Orthorhombic TaMoRuPt from first principles

TaMoRuPt was derived from NbMoRuPt (Ama2; itself made from Mo3Pt by substitution) by replacing Nb by Ta.

Method
Structure relaxed by r2SCAN in our DFT code. Relaxed separately: the hybrid HSE06 (our DFT code), PBEsol (our DFT code) and the hybrid HSEsol+SOC (our DFT code).

Computing times, on virtual CPUs of a shared AMD EPYC server
Method | k-points | One run
r2SCAN (our DFT code) | 8×8×8 | 1.7 min on 1 CPU
r2SCAN (VASP) | 8×8×8 | not given
PBEsol (our DFT code) | 8×8×8 | 78 s on 1 CPU
r2SCAN+SOC (our DFT code) | 8×8×8 | 2.7 min on 2 CPUs
HSE06 (our DFT code) | 7×7×7 | 56 s on 8 CPUs
HSEsol+SOC (our DFT code) | 7×7×7 | 4.3 min on 16 CPUs
One run is the wall time to compute the 8-atom cell from scratch, at fixed geometry with those k-points, plus any analysis of its bands, orbitals and charges, which differs between methods.

HSE06 tends to make a metal's bands too wide and its moments too large, so a GGA is often nearer to measurement. HSEsol+SOC tends to make a metal's bands too wide and its moments too large, so a GGA is often nearer to measurement. HSEsol is HSE06's screened hybrid on PBEsol in place of PBE. The density of states is a broadened average over interpolated bands, and can be 20% or more from the value at the Fermi level itself.

Structure
data_TaMoRuPt
_symmetry_space_group_name_H-M 'Ama2'
_symmetry_Int_Tables_number 40
_cell_length_a 5.076
_cell_length_b 7.029
_cell_length_c 6.993
_cell_angle_alpha 90
_cell_angle_beta 90
_cell_angle_gamma 90
loop_
_atom_site_label
_atom_site_fract_x
_atom_site_fract_y
_atom_site_fract_z
Ta1 0 0 0.5084
Mo1 0.25 0.121 0.1207
Ru1 0.25 0.3688 0.3688
Pt1 0.25 0.2499 0.7522

Stability
At 0 K, PBEsol finds it unstable against strain.

Properties
Formation energy (eV/atom): r2SCAN gives −0.196, HSE06 gives −0.223, PBEsol gives −0.182
Volume per atom (Å³): r2SCAN gives 15.60, HSE06 gives 15.46, PBEsol gives 15.35, HSEsol+SOC gives 15.14
Density of states at E_F (states/eV per atom): r2SCAN gives 0.87, HSE06 gives 0.65, PBEsol gives 0.92, HSEsol+SOC gives 0.61
Highest phonon at Γ (cm⁻¹): PBEsol gives 282

It has no band gap in r2SCAN, and the states at the Fermi level are mainly Mo d, Ru d and Ta d. It has none in HSE06 or HSEsol+SOC either.